Relaxed structures: ScZrS

In ScZrS, every Zr atom was replaced by Ti or Hf. Each began in the structure of ScZrS, and the atoms and the lattice relaxed within its symmetry.

ScZrS (P4/nmm), relaxed in PBEsol (our DFT code):
{"group": "P4/nmm", "origin": 2, "cell": {"a": 3.584, "c": 9.133}, "sites": [["S", "2c", 0.25, 0.25, 0.1293], ["Sc", "2c", 0.25, 0.25, 0.8512], ["Zr", "2c", 0.25, 0.25, 0.4084]]}

ScZrS (P4/nmm), relaxed in SOGGA11 (VASP):
{"group": "P4/nmm", "origin": 2, "cell": {"a": 3.619, "c": 9.521}, "sites": [["S", "2c", 0.25, 0.25, 0.1384], ["Sc", "2c", 0.25, 0.25, 0.8701], ["Zr", "2c", 0.25, 0.25, 0.4061]]}

ScZrS (P4/nmm), relaxed in r2SCAN (our DFT code, second run):
{"group": "P4/nmm", "origin": 2, "cell": {"a": 3.636, "c": 9.171}, "sites": [["S", "2c", 0.25, 0.25, 0.1279], ["Sc", "2c", 0.25, 0.25, 0.8447], ["Zr", "2c", 0.25, 0.25, 0.4101]]}

ScZrS (P4/nmm), relaxed in HSE06 (our DFT code):
{"group": "P4/nmm", "origin": 2, "cell": {"a": 3.616, "c": 9.197}, "sites": [["S", "2c", 0.25, 0.25, 0.1293], ["Sc", "2c", 0.25, 0.25, 0.8525], ["Zr", "2c", 0.25, 0.25, 0.4075]]}

ScZrS (P4/nmm), relaxed in HISS (our DFT code):
{"group": "P4/nmm", "origin": 2, "cell": {"a": 3.615, "c": 9.188}, "sites": [["S", "2c", 0.25, 0.25, 0.1287], ["Sc", "2c", 0.25, 0.25, 0.851], ["Zr", "2c", 0.25, 0.25, 0.4075]]}

ScTiS (P4/nmm), spin-polarized, relaxed in PBEsol (our DFT code):
{"group": "P4/nmm", "origin": 2, "cell": {"a": 3.568, "c": 8.193}, "sites": [["S", "2c", 0.25, 0.25, 0.1383], ["Sc", "2c", 0.25, 0.25, 0.8128], ["Ti", "2c", 0.25, 0.25, 0.4387]]}

ScTiS (P4/nmm), spin-polarized, relaxed in SOGGA11 (VASP):
{"group": "P4/nmm", "origin": 2, "cell": {"a": 3.639, "c": 8.339}, "sites": [["S", "2c", 0.25, 0.25, 0.1397], ["Sc", "2c", 0.25, 0.25, 0.8245], ["Ti", "2c", 0.25, 0.25, 0.4353]]}

ScTiS (P4/nmm), spin-polarized, relaxed in HSE06 (our DFT code):
{"group": "P4/nmm", "origin": 2, "cell": {"a": 3.592, "c": 8.361}, "sites": [["S", "2c", 0.25, 0.25, 0.1367], ["Sc", "2c", 0.25, 0.25, 0.8054], ["Ti", "2c", 0.25, 0.25, 0.4367]]}

ScTiS (P4/nmm), spin-polarized, relaxed in HISS (our DFT code):
{"group": "P4/nmm", "origin": 2, "cell": {"a": 3.591, "c": 8.369}, "sites": [["S", "2c", 0.25, 0.25, 0.1363], ["Sc", "2c", 0.25, 0.25, 0.8047], ["Ti", "2c", 0.25, 0.25, 0.436]]}

ScHfS (P4/nmm), relaxed in PBEsol (our DFT code):
{"group": "P4/nmm", "origin": 2, "cell": {"a": 3.563, "c": 9.092}, "sites": [["Hf", "2c", 0.25, 0.25, 0.41], ["S", "2c", 0.25, 0.25, 0.1332], ["Sc", "2c", 0.25, 0.25, 0.8554]]}

ScHfS (P4/nmm), relaxed in SOGGA11 (VASP):
{"group": "P4/nmm", "origin": 2, "cell": {"a": 3.607, "c": 9.452}, "sites": [["Hf", "2c", 0.25, 0.25, 0.4083], ["S", "2c", 0.25, 0.25, 0.1395], ["Sc", "2c", 0.25, 0.25, 0.8693]]}

ScHfS (P4/nmm), relaxed in HSE06 (our DFT code):
{"group": "P4/nmm", "origin": 2, "cell": {"a": 3.613, "c": 9.048}, "sites": [["Hf", "2c", 0.25, 0.25, 0.4114], ["S", "2c", 0.25, 0.25, 0.1271], ["Sc", "2c", 0.25, 0.25, 0.8393]]}

ScHfS (P4/nmm), relaxed in HISS (our DFT code):
{"group": "P4/nmm", "origin": 2, "cell": {"a": 3.625, "c": 8.957}, "sites": [["Hf", "2c", 0.25, 0.25, 0.4133], ["S", "2c", 0.25, 0.25, 0.1262], ["Sc", "2c", 0.25, 0.25, 0.8305]]}
